Relaxed structures: Ta3WVC5

In Ta3WVC5, every V atom was replaced by Ti, Nb or Hf. Each began in the structure of Ta3WVC5, and the atoms and the lattice relaxed within its symmetry.

Ta3WHfC5 (Imm2), held on the lattice of Ta3WVC5, relaxed in PBEsol (VASP):
{"group": "Imm2", "cell": {"a": 3.089, "b": 4.372, "c": 15.468}, "sites": [["C", "2b", 0, 0.5, 0.0001], ["C", "2b", 0, 0.5, 0.1998], ["C", "2b", 0, 0.5, 0.4011], ["C", "2b", 0, 0.5, 0.5964], ["C", "2b", 0, 0.5, 0.8026], ["Hf", "2a", 0, 0, 0.1994], ["Ta", "2a", 0, 0, 0.4015], ["Ta", "2a", 0, 0, 0.5989], ["Ta", "2a", 0, 0, 0.8012], ["W", "2a", 0, 0, 0.9991]]}
